Relaxed structures: LaPtI

Sheets with different numbers of (0001) layers were taken from layered LaPtI, stacked as in the bulk. Indices refer to the conventional cell of the ordered crystal (P-3m1). Each sheet stands free in vacuum, and its atoms and in-plane lattice relaxed.

LaPtI (P-3m1), relaxed in rVV10 (our DFT code):
{"group": "P-3m1", "cell": {"a": 4.437, "c": 11.697}, "sites": [["I", "2d", "1/3", "2/3", 0.6388], ["La", "2c", 0, 0, 0.1755], ["Pt", "2d", "1/3", "2/3", 0.0453]]}

LaPtI (P-3m1), relaxed in vdW-DF-cx (SIESTA):
{"group": "P-3m1", "cell": {"a": 4.408, "c": 11.468}, "sites": [["I", "2d", "1/3", "2/3", 0.6443], ["La", "2c", 0, 0, 0.1687], ["Pt", "2d", "1/3", "2/3", 0.0337]]}

A sheet of LaPtI (P-3m1), 1 layer, relaxed in HSE06+D3 (VASP):
6
Lattice="4.3919 0 0 -2.196 3.8035 0 0 0 21.4499" pbc="T T F"
I 0 2.536 6.601
La 0 0 8.746
Pt 2.196 1.268 10.277
Pt 0 2.536 11.172
La 0 0 12.704
I 2.196 1.268 14.849

A sheet of LaPtI (P-3m1), 1 layer, relaxed in rVV10 (our DFT code):
6
Lattice="4.4328 0 0 -2.2164 3.8389 0 0 0 21.4499" pbc="T T F"
I 0 2.559 6.488
La 0 0 8.665
Pt 2.216 1.28 10.192
Pt 0 2.559 11.258
La 0 0 12.784
I 2.216 1.28 14.962

A sheet of LaPtI (P-3m1), 1 layer, relaxed in r2SCAN+D3(BJ) (our DFT code):
6
Lattice="4.3906 0 0 -2.1953 3.8024 0 0 0 21.4499" pbc="T T F"
I 0 2.535 6.574
La 0 0 8.734
Pt 2.195 1.267 10.265
Pt 0 2.535 11.185
La 0 0 12.715
I 2.195 1.267 14.876

A sheet of LaPtI (P-3m1), 1 layer, relaxed in vdW-DF-cx (SIESTA):
6
Lattice="4.4024 0 0 -2.2012 3.8126 0 0 0 21.4499" pbc="T T F"
I 0 2.542 6.634
La 0 0 8.785
Pt 2.201 1.271 10.334
Pt 0 2.542 11.116
La 0 0 12.665
I 2.201 1.271 14.816

A sheet of LaPtI (P-3m1), 2 layers, relaxed in HSE06+D3 (VASP):
12
Lattice="4.3947 0 0 -2.1974 3.8059 0 0 0 33.1462" pbc="T T F"
I 0 2.537 6.584
La 0 0 8.728
Pt 2.197 1.269 10.261
Pt 0 2.537 11.145
La 0 0 12.676
I 2.197 1.269 14.81
I 0 2.537 18.336
La 0 0 20.471
Pt 2.197 1.269 22.001
Pt 0 2.537 22.886
La 0 0 24.418
I 2.197 1.269 26.562

A sheet of LaPtI (P-3m1), 2 layers, relaxed in rVV10 (our DFT code):
12
Lattice="4.4346 0 0 -2.2173 3.8405 0 0 0 33.1462" pbc="T T F"
I 0 2.56 6.484
La 0 0 8.66
Pt 2.217 1.28 10.186
Pt 0 2.56 11.25
La 0 0 12.774
I 2.217 1.28 14.947
I 0 2.56 18.2
La 0 0 20.372
Pt 2.217 1.28 21.896
Pt 0 2.56 22.96
La 0 0 24.486
I 2.217 1.28 26.662

A sheet of LaPtI (P-3m1), 2 layers, relaxed in r2SCAN+D3(BJ) (our DFT code):
12
Lattice="4.3894 0 0 -2.1947 3.8013 0 0 0 33.1462" pbc="T T F"
I 0 2.534 6.58
La 0 0 8.741
Pt 2.195 1.267 10.272
Pt 0 2.534 11.194
La 0 0 12.722
I 2.195 1.267 14.876
I 0 2.534 18.27
La 0 0 20.424
Pt 2.195 1.267 21.952
Pt 0 2.534 22.874
La 0 0 24.405
I 2.195 1.267 26.566

A sheet of LaPtI (P-3m1), 2 layers, relaxed in vdW-DF-cx (SIESTA):
12
Lattice="4.4054 0 0 -2.2027 3.8152 0 0 0 33.1462" pbc="T T F"
I 0 2.543 6.751
La 0 0 8.901
Pt 2.203 1.272 10.45
Pt 0 2.543 11.226
La 0 0 12.774
I 2.203 1.272 14.92
I 0 2.543 18.226
La 0 0 20.372
Pt 2.203 1.272 21.921
Pt 0 2.543 22.696
La 0 0 24.245
I 2.203 1.272 26.395
